Relaxed structures: Cu2In2SiS6

One point defect at a time was put into Cu2In2SiS6: Si vacancy; In-on-Si antisite. The perfect cell has 44 atoms. Its lattice was held, and the atoms relaxed.

Cu2In2SiS6 (Cc), relaxed in r2SCAN:
{"group": "Cc", "cell": {"a": 11.917, "b": 6.812, "c": 12.009, "beta": 110.34}, "sites": [["Cu", "4a", 0.2989, 0.2285, 0.845], ["Cu", "4a", 0.4996, 0.3844, 0.4997], ["In", "4a", 0.158, 0.4291, 0.5013], ["In", "4a", 0.4828, 0.1188, 0.1944], ["S", "4a", 0.0449, 0.2582, 0.1928], ["S", "4a", 0.1172, 0.2503, 0.891], ["S", "4a", 0.2853, 0, 0.695], ["S", "4a", 0.3049, 0.4883, 0.7086], ["S", "4a", 0.3089, 0.2392, 0.4461], ["S", "4a", 0.4801, 0.2726, 0.0031], ["Si", "4a", 0.2325, 0.2593, 0.2596]]}

Cu2In2SiS6 (Cc), relaxed in PBEsol:
{"group": "Cc", "cell": {"a": 11.764, "b": 6.737, "c": 11.869, "beta": 110.22}, "sites": [["Cu", "4a", 0.0009, 0.1195, 0.001], ["Cu", "4a", 0.2979, 0.2309, 0.8434], ["In", "4a", 0.1589, 0.4261, 0.5017], ["In", "4a", 0.4811, 0.1242, 0.1943], ["S", "4a", 0.0419, 0.2587, 0.1933], ["S", "4a", 0.1193, 0.2481, 0.8927], ["S", "4a", 0.2818, 0.0061, 0.6914], ["S", "4a", 0.3091, 0.489, 0.7102], ["S", "4a", 0.3121, 0.2308, 0.4482], ["S", "4a", 0.4782, 0.2787, 0.0006], ["Si", "4a", 0.232, 0.257, 0.2598]]}

Cu2In2SiS6 (Cc), relaxed in r2SCAN+rVV10:
{"group": "Cc", "cell": {"a": 11.844, "b": 6.758, "c": 11.924, "beta": 110.32}, "sites": [["Cu", "4a", 0.0006, 0.1173, 0.001], ["Cu", "4a", 0.2986, 0.23, 0.8443], ["In", "4a", 0.1589, 0.4277, 0.5009], ["In", "4a", 0.4811, 0.122, 0.1943], ["S", "4a", 0.0437, 0.2578, 0.1956], ["S", "4a", 0.118, 0.2484, 0.8914], ["S", "4a", 0.2826, 0.0036, 0.6916], ["S", "4a", 0.3072, 0.4917, 0.7086], ["S", "4a", 0.3105, 0.2335, 0.4471], ["S", "4a", 0.4799, 0.274, 0.0022], ["Si", "4a", 0.232, 0.2563, 0.2597]]}

A neutral Si vacancy in Cu2In2SiS6 (Cc), 44-atom cell, relaxed in r2SCAN:
43
Lattice="0 -6.8118 0 -5.9583 3.4059 0.0012 -3.5735 0 -22.5198" pbc="T T T"
S -3.812 -1.664 -22.462
In -7.647 0.349 -22.41
S -3.874 -5.144 -20.495
In -4.685 -2.709 -20.314
S -7.029 -3.572 -20.183
S -6.75 -0.164 -20.088
Si -7.987 -1.803 -19.492
Cu -7.524 1.573 -18.627
S -3.825 -1.859 -18.173
S -8.222 -1.962 -17.408
S -6.189 1.366 -16.74
In -4.196 -3.784 -16.62
Cu -6.83 -0.752 -15.95
S -5.876 -2.34 -14.763
S -2.675 -3.557 -14.61
In -7.162 2.253 -14.614
S -3.435 -0.294 -13.76
Cu -3.507 -4.957 -13.062
S -5.854 1.821 -12.46
In -5.76 -2.492 -12.109
S -3.536 -1.303 -11.963
S -1.917 -4.738 -11.311
Cu -7.587 0.961 -11.197
In -2.317 -6.002 -9.179
S -5.219 -2.974 -9.241
S -4.801 0.262 -9.154
S -1.932 -1.714 -9.007
Si -5.847 1.97 -8.498
Cu -5.345 -1.353 -7.529
S -1.831 -4.985 -6.906
S -5.711 1.828 -6.378
Cu -3.677 -4.077 -5.746
S -3.949 -1.737 -5.671
In -1.815 -0.366 -5.692
S -4.05 1.696 -3.563
In -4.764 -0.758 -3.493
S -1.189 -3.429 -3.432
S -1.055 -0.103 -3.293
Si -2.13 -5.191 -2.727
Cu -1.702 -1.89 -1.753
S -4.07 -1.75 -1.286
S -2.085 -5.112 -0.617
Cu -5.968 -2.722 -0.073

A neutral Si vacancy in Cu2In2SiS6 (Cc), 44-atom cell, relaxed in PBEsol:
43
Lattice="0 -6.7369 0 -5.8819 3.3685 -0.0039 -3.5467 0 -22.2778" pbc="T T T"
S -3.778 -1.59 -22.267
In -7.553 0.365 -22.172
S -3.854 -5.055 -20.29
In -4.653 -2.612 -20.12
S -6.966 -3.562 -20.01
S -6.61 -0.169 -19.866
Si -7.893 -1.786 -19.286
Cu -7.424 1.535 -18.471
S -3.759 -1.801 -17.979
S -8.111 -1.983 -17.194
S -6.139 1.334 -16.59
In -4.147 -3.753 -16.477
Cu -6.766 -0.734 -15.781
S -5.77 -2.281 -14.598
In -7.067 2.257 -14.468
S -2.675 -3.515 -14.44
S -3.427 -0.297 -13.625
Cu -3.504 -4.906 -12.91
S -5.789 1.782 -12.315
In -5.694 -2.462 -11.952
S -3.473 -1.27 -11.807
S -1.943 -4.68 -11.207
Cu -7.495 0.94 -11.066
In -2.246 -5.968 -9.068
S -5.262 -2.92 -9.127
S -4.736 0.203 -9.079
S -1.978 -1.787 -8.883
Si -5.809 1.893 -8.417
Cu -5.331 -1.288 -7.393
S -1.798 -4.911 -6.807
S -5.622 1.743 -6.298
Cu -3.629 -4.061 -5.659
S -3.911 -1.758 -5.638
In -1.785 -0.378 -5.618
In -4.721 -0.774 -3.466
S -4.04 1.688 -3.525
S -1.201 -3.35 -3.449
S -1.003 -0.097 -3.234
Si -2.11 -5.113 -2.702
Cu -1.682 -1.856 -1.761
S -3.998 -1.745 -1.266
S -2.026 -4.997 -0.591
Cu -5.862 -2.653 -0.095

A neutral Si vacancy in Cu2In2SiS6 (Cc), 44-atom cell, relaxed in r2SCAN+rVV10:
43
Lattice="0 -6.758 0 -5.922 3.379 -0.001 -3.56 0 -22.3646" pbc="T T T"
S -3.797 -1.631 -22.315
In -7.6 0.363 -22.259
S -3.881 -5.093 -20.322
In -4.675 -2.649 -20.163
S -7.004 -3.556 -20.082
S -6.691 -0.177 -19.948
Si -7.949 -1.8 -19.349
Cu -7.465 1.559 -18.507
S -3.793 -1.811 -18.026
S -8.148 -1.968 -17.264
S -6.118 1.347 -16.642
In -4.147 -3.74 -16.484
Cu -6.729 -0.753 -15.84
S -5.799 -2.331 -14.632
S -2.607 -3.522 -14.49
In -7.1 2.233 -14.519
S -3.417 -0.284 -13.707
Cu -3.474 -4.912 -12.962
S -5.802 1.772 -12.368
In -5.692 -2.51 -11.932
S -3.496 -1.261 -11.89
S -1.899 -4.702 -11.206
Cu -7.552 0.966 -11.111
S -5.024 -3.028 -9.195
In -2.472 -5.922 -9.117
S -4.893 0.196 -9.143
S -1.961 -1.645 -8.93
Si -5.835 1.949 -8.451
Cu -5.397 -1.399 -7.519
S -1.838 -4.947 -6.881
S -5.683 1.779 -6.338
Cu -3.671 -4.048 -5.685
S -3.961 -1.731 -5.659
In -1.823 -0.386 -5.67
S -1.211 -3.372 -3.455
In -4.765 -0.768 -3.479
S -4.063 1.691 -3.521
S -1.04 -0.078 -3.284
Si -2.133 -5.126 -2.717
Cu -1.692 -1.86 -1.751
S -4.046 -1.741 -1.277
S -2.062 -5.029 -0.61
Cu -5.921 -2.673 -0.067

A neutral In-on-Si antisite in Cu2In2SiS6 (Cc), 44-atom cell, relaxed in r2SCAN:
44
Lattice="0 -6.8118 0 -5.9583 3.4059 0.0012 -3.5735 0 -22.5198" pbc="T T T"
S -3.823 -5.096 -20.476
S -6.914 -3.419 -20.449
In -4.556 -2.647 -20.403
S -6.719 0.021 -20.282
Si -7.842 -1.674 -19.692
Cu -7.249 1.797 -18.761
S -3.639 -1.723 -18.304
S -7.739 -1.813 -17.618
Cu -5.612 -0.812 -17.208
S -5.714 1.439 -17.082
In -3.683 -3.794 -16.755
S -5.577 -2.377 -15.48
In -6.839 2.3 -14.881
S -8.09 0.087 -14.715
S -2.949 -6.401 -14.48
In -3.872 -1.766 -13.945
Cu -3.819 0.988 -12.408
S -6.011 1.801 -12.359
S -3.98 -1.448 -11.579
In -5.979 -2.845 -11.131
Cu -1.891 -2.462 -11.12
S -2.153 -4.87 -11.049
S -5.258 0.063 -8.966
In -2.903 -5.937 -8.926
S -2.158 -1.588 -8.905
S -5.074 -3.277 -8.805
Si -6.136 1.821 -8.217
Cu -5.709 -1.516 -7.314
S -2.082 -5.051 -6.745
S -5.968 1.671 -6.128
S -4.179 -1.818 -5.567
In -2.057 -0.456 -5.577
Cu -3.933 -4.139 -5.541
S -1.34 -3.387 -3.471
In -4.944 -0.771 -3.433
S -4.196 1.683 -3.39
S -1.146 -0.05 -3.272
Si -2.217 -5.145 -2.703
Cu -1.781 -1.843 -1.781
S -4.113 -1.708 -1.276
S -2.044 -5.02 -0.618
Cu -5.955 -2.657 -0.072
S -0.247 -1.575 -0.042
In -4.078 0.482 -0.045

A neutral In-on-Si antisite in Cu2In2SiS6 (Cc), 44-atom cell, relaxed in PBEsol:
44
Lattice="0 -6.7369 0 -5.8819 3.3685 -0.0039 -3.5467 0 -22.2778" pbc="T T T"
S -6.874 -3.416 -20.29
S -3.84 -5.053 -20.245
In -4.531 -2.596 -20.204
S -6.621 0.02 -20.052
Si -7.772 -1.671 -19.489
Cu -7.18 1.787 -18.589
S -3.599 -1.696 -18.105
S -7.628 -1.857 -17.414
Cu -5.548 -0.818 -17.074
S -5.676 1.404 -16.92
In -3.637 -3.777 -16.58
S -5.528 -2.343 -15.335
In -6.753 2.255 -14.704
S -7.973 0.024 -14.532
S -2.928 -6.312 -14.312
In -3.825 -1.776 -13.791
Cu -3.782 0.923 -12.226
S -5.933 1.768 -12.198
S -3.909 -1.382 -11.432
S -2.149 -4.76 -10.951
In -5.917 -2.787 -11
Cu -1.865 -2.416 -10.977
S -5.229 0.036 -8.917
In -2.902 -5.804 -8.82
S -2.178 -1.539 -8.799
S -4.967 -3.235 -8.696
Si -6.073 1.8 -8.13
Cu -5.646 -1.495 -7.253
S -2.039 -4.964 -6.646
S -5.863 1.607 -6.045
Cu -3.877 -4.107 -5.459
S -4.143 -1.829 -5.538
In -2.028 -0.463 -5.523
S -1.354 -3.316 -3.491
In -4.9 -0.789 -3.401
S -4.19 1.673 -3.335
S -1.101 -0.049 -3.226
Si -2.199 -5.073 -2.678
Cu -1.766 -1.817 -1.792
S -4.047 -1.711 -1.252
S -1.982 -4.913 -0.595
Cu -5.867 -2.611 -0.074
S -0.255 -1.525 -0.081
In -4.013 0.493 -0.055

A neutral In-on-Si antisite in Cu2In2SiS6 (Cc), 44-atom cell, relaxed in r2SCAN+rVV10:
44
Lattice="0 -6.758 0 -5.922 3.379 -0.001 -3.56 0 -22.3646" pbc="T T T"
S -6.898 -3.414 -20.351
S -3.835 -5.07 -20.305
In -4.549 -2.618 -20.257
S -6.667 -0.001 -20.145
Si -7.81 -1.682 -19.559
Cu -7.211 1.779 -18.647
S -3.608 -1.718 -18.163
S -7.677 -1.845 -17.49
Cu -5.567 -0.823 -17.093
S -5.682 1.416 -16.981
In -3.646 -3.796 -16.623
S -5.543 -2.367 -15.358
In -6.803 2.27 -14.79
S -8.014 0.046 -14.588
S -2.958 -6.361 -14.42
In -3.835 -1.785 -13.829
Cu -3.802 0.979 -12.338
S -5.978 1.797 -12.275
S -3.95 -1.398 -11.481
In -5.948 -2.8 -11.056
S -2.148 -4.801 -10.994
Cu -1.875 -2.428 -11.03
In -2.917 -5.841 -8.871
S -5.254 0.056 -8.94
S -2.174 -1.55 -8.817
S -5.019 -3.26 -8.746
Si -6.111 1.805 -8.159
Cu -5.682 -1.499 -7.272
S -2.068 -4.984 -6.696
S -5.922 1.633 -6.078
Cu -3.909 -4.106 -5.489
S -4.16 -1.802 -5.54
In -2.042 -0.451 -5.549
S -1.353 -3.335 -3.484
In -4.935 -0.778 -3.411
S -1.122 -0.027 -3.253
S -4.199 1.68 -3.335
Si -2.212 -5.083 -2.686
Cu -1.774 -1.82 -1.775
S -4.086 -1.708 -1.265
S -2.016 -4.945 -0.606
Cu -5.914 -2.63 -0.064
In -4.042 0.488 -0.054
S -0.248 -1.559 -0.046
